Relaxed structures: Ba2HfZrO6

One point defect at a time was put into Ba2HfZrO6: O vacancy (next to 2 Hf); Ba vacancy. The perfect cell has 30 atoms. Its lattice was held, and the atoms relaxed.

A neutral O vacancy (next to 2 Hf) in Ba2HfZrO6 (P4/mmm), 30-atom cell, relaxed in r2SCAN:
{"group": "P2/m", "cell": {"a": 5.927, "b": 8.383, "c": 9.371, "beta": 108.43}, "sites": [["Ba", "2i", 0, 0.2493, 0], ["Ba", "4o", 0.3322, 0.25, 0.6663], ["Hf", "1e", 0.5, 0.5, 0], ["Hf", "2n", 0.1682, 0.5, 0.3318], ["O", "1c", 0, 0, 0.5], ["O", "1g", 0.5, 0, 0.5], ["O", "1h", 0.5, 0.5, 0.5], ["O", "2j", 0.5, 0.2515, 0], ["O", "2m", 0.1688, 0, 0.8316], ["O", "2m", 0.3255, 0, 0.1633], ["O", "2n", 0.1671, 0.5, 0.8312], ["O", "2n", 0.3305, 0.5, 0.1651], ["O", "4o", 0.1648, 0.2524, 0.3347], ["Zr", "1d", 0.5, 0, 0], ["Zr", "2m", 0.1663, 0, 0.3335]]}
